Relaxed structures: Nb2CN

One point defect at a time was put into Nb2CN: C vacancy (site 2 of 2); N-on-C antisite (site 2 of 2). The perfect cell has 32 atoms. Its lattice was held, and the atoms relaxed.

A neutral C vacancy (site 2 of 2) in Nb2CN (Imma), 32-atom cell, relaxed in r2SCAN (VASP):
{"group": "P2/m", "cell": {"a": 6.289, "b": 6.305, "c": 8.912, "beta": 90.0}, "sites": [["C", "1b", 0, 0.5, 0], ["C", "1d", 0.5, 0, 0], ["C", "1g", 0.5, 0, 0.5], ["C", "4o", 0.2468, 0.2515, 0.2528], ["N", "1a", 0, 0, 0], ["N", "1c", 0, 0, 0.5], ["N", "1e", 0.5, 0.5, 0], ["N", "1h", 0.5, 0.5, 0.5], ["N", "4o", 0.251, 0.2507, 0.7496], ["Nb", "2m", 0.0212, 0, 0.2494], ["Nb", "2m", 0.4918, 0, 0.2486], ["Nb", "2n", 0.001, 0.5, 0.7543], ["Nb", "2n", 0.4756, 0.5, 0.2519], ["Nb", "4o", 0.2495, 0.2496, 0.0099], ["Nb", "4o", 0.2519, 0.2486, 0.4949]]}

A neutral C vacancy (site 2 of 2) in Nb2CN (Imma), 32-atom cell, relaxed in PBEsol (VASP):
{"group": "P2/m", "cell": {"a": 6.248, "b": 6.252, "c": 8.835, "beta": 90.0}, "sites": [["C", "1b", 0, 0.5, 0], ["C", "1d", 0.5, 0, 0], ["C", "1g", 0.5, 0, 0.5], ["C", "4o", 0.2472, 0.2511, 0.252], ["N", "1a", 0, 0, 0], ["N", "1c", 0, 0, 0.5], ["N", "1e", 0.5, 0.5, 0], ["N", "1h", 0.5, 0.5, 0.5], ["N", "4o", 0.2505, 0.251, 0.7494], ["Nb", "2m", 0.0168, 0, 0.2499], ["Nb", "2m", 0.4938, 0, 0.2488], ["Nb", "2n", 0.0004, 0.5, 0.7558], ["Nb", "2n", 0.4799, 0.5, 0.2524], ["Nb", "4o", 0.2498, 0.2494, 0.0069], ["Nb", "4o", 0.2533, 0.2473, 0.4962]]}

A neutral N-on-C antisite (site 2 of 2) in Nb2CN (Imma), 32-atom cell, relaxed in r2SCAN (VASP):
{"group": "P2/m", "cell": {"a": 6.289, "b": 6.305, "c": 8.912, "beta": 90.0}, "sites": [["C", "1b", 0, 0.5, 0], ["C", "1d", 0.5, 0, 0], ["C", "1g", 0.5, 0, 0.5], ["C", "4o", 0.2492, 0.2492, 0.2499], ["N", "1a", 0, 0, 0], ["N", "1c", 0, 0, 0.5], ["N", "1e", 0.5, 0.5, 0], ["N", "1f", 0, 0.5, 0.5], ["N", "1h", 0.5, 0.5, 0.5], ["N", "4o", 0.249, 0.2516, 0.7482], ["Nb", "2m", 0.0158, 0, 0.2485], ["Nb", "2m", 0.4907, 0, 0.2492], ["Nb", "2n", 0.0094, 0.5, 0.242], ["Nb", "2n", 0.4811, 0.5, 0.2524], ["Nb", "4o", 0.2483, 0.2493, 0.0085], ["Nb", "4o", 0.2622, 0.2444, 0.4909]]}

A neutral N-on-C antisite (site 2 of 2) in Nb2CN (Imma), 32-atom cell, relaxed in PBEsol (VASP):
{"group": "P2/m", "cell": {"a": 6.248, "b": 6.252, "c": 8.835, "beta": 90.0}, "sites": [["C", "1b", 0, 0.5, 0], ["C", "1d", 0.5, 0, 0], ["C", "1g", 0.5, 0, 0.5], ["C", "4o", 0.2499, 0.2495, 0.2496], ["N", "1a", 0, 0, 0], ["N", "1c", 0, 0, 0.5], ["N", "1e", 0.5, 0.5, 0], ["N", "1f", 0, 0.5, 0.5], ["N", "1h", 0.5, 0.5, 0.5], ["N", "4o", 0.2492, 0.2513, 0.7485], ["Nb", "2m", 0.0122, 0, 0.249], ["Nb", "2m", 0.4928, 0, 0.2499], ["Nb", "2n", 0.008, 0.5, 0.2436], ["Nb", "2n", 0.4862, 0.5, 0.2518], ["Nb", "4o", 0.2495, 0.2488, 0.006], ["Nb", "4o", 0.2581, 0.246, 0.493]]}
